Computed properties of KLi5Bi2 (P3m1)

KLi5Bi2 was built from CsNa5Bi2 (P3m1) by replacing Na by Li, then replacing Cs by K.

Method
We optimised the atoms and lattice with plane-wave HSE06 in our DFT code, keeping the symmetry. For comparison we relaxed it with r2SCAN (our DFT code), the machine-learned potential PET-OMat-S+D3(BJ) and r2SCAN+D3(BJ) (GPAW).

Computing times, on virtual CPUs of a shared AMD EPYC server
Method | k-points | One run
HSE06 (our DFT code) | 6×6×3 | 60 s on 2 CPUs
r2SCAN (our DFT code) | 6×6×3 | 30 s on 1 CPU
r2SCAN+D3(BJ) (GPAW) | 6×6×3 | not given
PET-OMat-S+D3(BJ) | n/a | under 1 s on 1 CPU
One run is the wall time to compute the 8-atom cell from scratch, at fixed geometry with those k-points, plus any analysis of its bands, orbitals and charges, which differs between methods.

Spin-orbit coupling is left out of the properties listed below, though the crystal holds Bi.

Properties
Property | Method and value
Band gap (eV) | HSE06 gives 0.39, r2SCAN gives 0.33, r2SCAN+D3(BJ) gives 0.41
Formation energy (eV/atom) | HSE06 gives −0.565, r2SCAN gives −0.582, PET-OMat-S+D3(BJ) gives −0.474
Volume per atom (Å³) | HSE06 gives 26.06, r2SCAN gives 26.29, PET-OMat-S+D3(BJ) gives 24.29, r2SCAN+D3(BJ) gives 25.28
Bulk modulus (GPa) | PET-OMat-S+D3(BJ) gives 20
Harmonic-mean electron mass (m_e) | r2SCAN gives 0.108
Harmonic-mean hole mass (m_e) | r2SCAN gives 0.41

All-electron LDA in the program FLEUR disagrees on the band gap, giving 0.00 eV. SG4 typically makes a semiconductor's gap 1.2 eV too narrow. SG4 in the program VASP disagrees on the band gap, giving 0.00 eV.

Stability
At 0 K, HSE06 finds no imaginary vibration at the zone centre.

Structure
Trigonal, P3m1 (No. 156), with a = 4.825 Å, c = 10.342 Å
Li 1a (0, 0, 0.3329), 1b (1/3, 2/3, 0.4789), 1b (1/3, 2/3, 0.7312), 1c (2/3, 1/3, 0.2433), 1c (2/3, 1/3, 0.6116)
K 1a (0, 0, 0.0003)
Bi 1a (0, 0, 0.6381), 1b (1/3, 2/3, 0.2165)